Relaxed structures: Ti4MoN5

In Ti4MoN5, every Ti atom was replaced by Zr or Hf. Each began in the structure of Ti4MoN5, and the atoms and the lattice relaxed within its symmetry.

Ti4MoN5 (R-3m), unstable to distortion according to a learned potential, relaxed in PBE (SIESTA):
{"group": "R-3m", "cell": {"a": 3.006, "c": 37.403}, "sites": [["Mo", "3a", 0, 0, 0], ["N", "3b", 0, 0, 0.5], ["N", "6c", 0, 0, 0.1006], ["N", "6c", 0, 0, 0.2975], ["Ti", "6c", 0, 0, 0.1997], ["Ti", "6c", 0, 0, 0.4017]]}

Zr4MoN5 (R-3m), relaxed in PBEsol (VASP):
{"group": "R-3m", "cell": {"a": 3.197, "c": 38.586}, "sites": [["Mo", "3a", 0, 0, 0], ["N", "3b", 0, 0, 0.5], ["N", "6c", 0, 0, 0.0975], ["N", "6c", 0, 0, 0.3025], ["Zr", "6c", 0, 0, 0.2007], ["Zr", "6c", 0, 0, 0.397]]}

Zr4MoN5 (R-3m), relaxed in PBE (SIESTA):
{"group": "R-3m", "cell": {"a": 3.237, "c": 39.004}, "sites": [["Mo", "3a", 0, 0, 0], ["N", "3b", 0, 0, 0.5], ["N", "6c", 0, 0, 0.0975], ["N", "6c", 0, 0, 0.3022], ["Zr", "6c", 0, 0, 0.2007], ["Zr", "6c", 0, 0, 0.397]]}

Hf4MoN5 (R-3m), relaxed in PBEsol (VASP):
{"group": "R-3m", "cell": {"a": 3.162, "c": 38.21}, "sites": [["Hf", "6c", 0, 0, 0.2005], ["Hf", "6c", 0, 0, 0.3975], ["Mo", "3a", 0, 0, 0], ["N", "3b", 0, 0, 0.5], ["N", "6c", 0, 0, 0.098], ["N", "6c", 0, 0, 0.3011]]}

Hf4MoN5 (R-3m), relaxed in PBE (SIESTA):
{"group": "R-3m", "cell": {"a": 3.213, "c": 38.684}, "sites": [["Hf", "6c", 0, 0, 0.2004], ["Hf", "6c", 0, 0, 0.3972], ["Mo", "3a", 0, 0, 0], ["N", "3b", 0, 0, 0.5], ["N", "6c", 0, 0, 0.0978], ["N", "6c", 0, 0, 0.301]]}

Zr4MoN5 (R-3m), held on the lattice of Ti4MoN5, relaxed in PBEsol (VASP):
{"group": "R-3m", "cell": {"a": 2.969, "c": 36.951}, "sites": [["Mo", "3a", 0, 0, 0], ["N", "3b", 0, 0, 0.5], ["N", "6c", 0, 0, 0.098], ["N", "6c", 0, 0, 0.3025], ["Zr", "6c", 0, 0, 0.2008], ["Zr", "6c", 0, 0, 0.3978]]}

Zr4MoN5 (R-3m), held on the lattice of Ti4MoN5, relaxed in PBE (SIESTA):
{"group": "R-3m", "cell": {"a": 3.006, "c": 37.407}, "sites": [["Mo", "3a", 0, 0, 0], ["N", "3b", 0, 0, 0.5], ["N", "6c", 0, 0, 0.098], ["N", "6c", 0, 0, 0.3023], ["Zr", "6c", 0, 0, 0.2008], ["Zr", "6c", 0, 0, 0.3979]]}
